Computed properties of Nb3Mo3RuIr (Pmm2)

The starting structure is that of Mo6RuIr (Pm-3), with 1/2 of the Mo replaced by Nb in one ordered arrangement.

Our DFT code relaxed the cell in r2SCAN, with our DFT code's soft PAW datasets, plane waves to 500 eV, Gaussian smearing of 0.1 eV. A copy was also relaxed with the hybrid HSE06 (our DFT code), PBEsol (our DFT code) and the machine-learned potential PET-OMat-S.

Computing times, on virtual CPUs of a shared Intel Xeon server
Method | k-points | One run
r2SCAN (our DFT code) | 8×8×8 | 1.8 min on 2 CPUs
r2SCAN (VASP) | 8×8×8 | not given
PBEsol (our DFT code) | 8×8×8 | 2.8 min on 1 CPU
r2SCAN+SOC (our DFT code) | 8×8×8 | 4.4 min on 4 CPUs
HSE06 (our DFT code) | 7×7×7 | 1.8 min on 8 CPUs
HSEsol (our DFT code) | 7×7×7 | 1.9 min on 8 CPUs
PET-OMat-S | n/a | under 1 s on 1 CPU
One run is the wall time to compute the 8-atom cell from scratch, at fixed geometry with those k-points, plus any analysis of its bands, orbitals and charges, which differs between methods.

HSE06 tends to make a metal's bands too wide and its moments too large, so a GGA is often nearer to measurement. The density of states is a broadened average over interpolated bands, and can be 20% or more from the value at the Fermi level itself.

{"space_group": "Pmm2 (No. 25)", "abc_angstrom": [5.051, 5.059, 5.045], "angles": [90, 90, 90], "sites": [["Nb", "2g", 0, 0.2498, 0.5032], ["Nb", "1c", 0.5, 0, 0.2487], ["Mo", "2f", 0.2493, 0.5, 0.9965], ["Mo", "1c", 0.5, 0, 0.7491], ["Ru", "1a", 0, 0, 0.0066], ["Ir", "1d", 0.5, 0.5, 0.4962]]}

Property | r2SCAN | HSE06 | PBEsol | PET-OMat-S
Formation energy (eV/atom) | −0.200 | −0.217 | −0.177 | −0.172
Volume per atom (Å³) | 16.12 | 15.88 | 15.80 | 16.37
Bulk modulus (GPa) | n/a | n/a | 263 | 233
Density of states at E_F (states/eV per atom) | 0.95 | 0.74 | 0.97 | n/a
Shear modulus (GPa) | n/a | n/a | 106 | 104
Debye temperature from elasticity (K) | n/a | n/a | 406 | 406
Highest phonon at Γ (cm⁻¹) | n/a | n/a | 322 | 325

It has no band gap in r2SCAN, and the states at the Fermi level are mainly Mo d and Nb d. It has none in HSE06 or HSEsol either.

At 0 K, PBEsol finds no imaginary vibration in a supercell of 64 atoms.